Relaxed structures: ZrO2

In ZrO2, one Zr atom in 8 was replaced by Ti or Y. All runs used one cell of 24 atoms, in which the atoms and the lattice relaxed.

Ti substituting for Zr in ZrO2 (P21/c), 1 in 8, relaxed in PBEsol (Quantum ESPRESSO):
24
Lattice="-4.2202 -0.0228 -5.1961 5.1045 5.1826 0.0041 5.0795 -5.1578 -0.0208" pbc="T T T"
O -1.41 1.328 -5.082
O 3.607 1.325 -5.095
O 5.492 -0.87 -4.411
O 0.344 -0.841 -4.437
Zr -2.959 0.202 -4.13
Zr 2.078 0.207 -4.09
Zr 4.276 -2.347 -3.699
Zr 4.299 2.794 -3.713
O 0.929 -3.435 -3.446
O 0.934 1.735 -3.377
O 2.719 -1.272 -2.716
O 2.739 3.891 -2.714
O 3.221 -3.921 -2.502
O 3.264 1.182 -2.444
O 5.006 -1.641 -1.756
O 5.054 3.471 -1.815
Zr 1.656 -2.792 -1.528
Zr 1.718 2.331 -1.488
Ti 3.969 -0.262 -1.078
Zr 8.949 -0.209 -1.103
O 0.461 0.89 -0.806
O 5.493 0.852 -0.841
O 2.35 -1.29 -0.163
O 7.377 -1.303 -0.122

Y substituting for Zr in ZrO2 (P21/c), 1 in 8, relaxed in PBEsol (Quantum ESPRESSO):
24
Lattice="-4.3138 0.0123 -5.2302 5.2068 5.2053 -0.0224 5.2334 -5.2312 -0.0192" pbc="T T T"
O 3.843 1.327 -5.166
O -1.557 1.397 -5.11
O 5.649 -0.924 -4.469
O 0.488 -0.943 -4.374
Zr 2.199 0.221 -4.168
Zr -3.058 0.227 -4.133
Zr 4.399 -2.398 -3.74
Zr 4.4 2.824 -3.735
O 0.868 1.65 -3.45
O 0.912 -3.551 -3.404
O 2.817 -1.312 -2.795
O 2.825 3.965 -2.731
O 3.227 1.339 -2.607
O 3.303 -3.955 -2.528
O 5.234 -1.788 -1.883
O 5.186 3.484 -1.823
Zr 1.691 2.394 -1.557
Zr 1.763 -2.811 -1.526
Y 3.955 -0.178 -1.109
Zr 9.171 -0.236 -1.141
O 0.479 0.874 -0.818
O 5.8 0.945 -0.778
O 7.605 -1.33 -0.162
O 2.316 -1.385 -0.053
